Relaxed structures: Ga3Al2AsSb4

One point defect at a time was put into Ga3Al2AsSb4: Sb-on-Al antisite (next to 1 As and 3 Sb); Sb-on-Ga antisite (site 3 of 3); Sb vacancy (site 3 of 4). The perfect cell has 30 atoms. Its lattice was held, and the atoms relaxed.

Ga3Al2AsSb4 (Cm), relaxed in PBEsol (VASP):
{"group": "Cm", "cell": {"a": 7.415, "b": 4.281, "c": 17.621, "beta": 98.06}, "sites": [["Al", "2a", 0.2987, 0.5, 0.3962], ["Al", "2a", 0.3966, 0, 0.1898], ["As", "2a", 0.3495, 0, 0.0486], ["Ga", "2a", 0.0026, 0, 0.008], ["Ga", "2a", 0.1014, 0.5, 0.8043], ["Ga", "2a", 0.2004, 0, 0.6011], ["Sb", "2a", 0.051, 0.5, 0.6529], ["Sb", "2a", 0.1499, 0, 0.4496], ["Sb", "2a", 0.2478, 0.5, 0.2435], ["Sb", "2a", 0.452, 0.5, 0.8559]]}

A neutral Sb-on-Al antisite (next to 1 As and 3 Sb) in Ga3Al2AsSb4 (Cm), 30-atom cell, relaxed in PBEsol (VASP):
30
Lattice="6.4217 -3.7075 0 6.4217 3.7075 0 -2.1406 1.2358 17.4465" pbc="T T T"
Ga 4.282 -0.065 0.117
Ga 0.057 0.031 0.117
Ga 8.511 0.029 0.114
As 4.285 2.47 0.201
As 6.425 -1.236 0.854
As 8.564 2.469 0.854
Sb 4.277 2.474 3.074
Al 6.422 -1.235 3.297
Al 8.561 2.471 3.297
Sb 4.282 -2.352 4.354
Sb 2.037 1.175 4.354
Sb 6.519 1.18 4.352
Al 4.284 -2.469 7.002
Al 2.14 1.232 7.002
Al 6.412 1.242 7
Sb -0.001 0.001 7.91
Sb 4.279 0 7.91
Sb 8.559 0.002 7.879
Ga 8.568 -0.003 10.513
Ga 4.282 0.006 10.552
Ga 6.417 3.704 10.552
Sb 6.433 -1.231 11.41
Sb 4.272 2.477 11.427
Sb 8.563 2.459 11.41
Ga 6.435 -1.229 14.04
Ga 8.563 2.457 14.04
Ga 4.268 2.479 14.056
Sb 4.299 -2.459 14.919
Sb 2.139 1.214 14.919
Sb 6.408 1.244 14.917

A neutral Sb-on-Ga antisite (site 3 of 3) in Ga3Al2AsSb4 (Cm), 30-atom cell, relaxed in PBEsol (VASP):
30
Lattice="6.4217 -3.7075 0 6.4217 3.7075 0 -2.1406 1.2358 17.4465" pbc="T T T"
Ga 0.003 -0.002 0.285
Ga 4.281 0.012 0.288
Ga 8.552 -0.006 0.288
As 2.149 -1.241 0.862
As 6.409 -1.241 0.882
As 4.279 2.485 0.882
Al 2.153 -1.243 3.31
Al 6.41 -1.243 3.334
Al 4.281 2.486 3.334
Sb 2.141 1.228 4.224
Sb 6.428 1.239 4.224
Sb 4.275 -2.468 4.266
Al 4.269 -2.465 6.902
Al 2.142 1.22 6.868
Al 6.436 1.243 6.868
Sb -0.011 0.006 7.785
Sb 4.301 0.016 7.786
Sb 8.558 -0.025 7.786
Ga -0.03 0.017 10.406
Ga 4.323 0.024 10.406
Ga 8.562 -0.048 10.406
Sb 2.148 -1.24 11.116
Sb 6.423 -1.24 11.354
Sb 4.285 2.473 11.354
Sb 2.132 -1.231 14.034
Ga 6.42 -1.237 13.986
Ga 4.281 2.474 13.986
Sb 4.457 -2.573 15.07
Sb 6.232 1.126 15.076
Sb 2.141 1.455 15.076

A neutral Sb vacancy (site 3 of 4) in Ga3Al2AsSb4 (Cm), 30-atom cell, relaxed in PBEsol (VASP):
29
Lattice="6.4217 -3.7075 0 6.4217 3.7075 0 -2.1406 1.2358 17.4465" pbc="T T T"
Ga 6.29 -3.628 0.023
Ga 4.198 0.024 0.089
Ga 8.508 0.068 0.11
As 2.05 -1.181 0.817
As 6.347 -1.18 0.819
As 4.21 2.508 0.823
Al 6.386 -1.224 3.308
Al 4.278 2.484 3.31
Al 8.552 2.464 3.316
Sb 2.118 1.238 4.227
Sb 6.409 1.244 4.301
Sb 10.71 1.223 4.328
Al 2.152 1.094 6.901
Al 6.506 1.255 7.003
Al 10.9 1.105 7.055
Sb 4.346 -0.074 7.824
Sb 8.651 -0.098 7.811
Sb 0.177 -0.101 8.227
Ga 8.636 -0.491 10.421
Ga 3.913 0.03 10.464
Ga 1.119 -0.129 11.06
Sb 6.284 -1.305 11.369
Sb 4.617 2.481 11.372
Ga 8.253 2.639 13.663
Ga 6.26 -1.104 14
Ga 4.113 2.584 13.977
Sb 4.022 -2.304 14.743
Sb 1.973 1.316 14.843
Sb 6.263 1.366 14.89
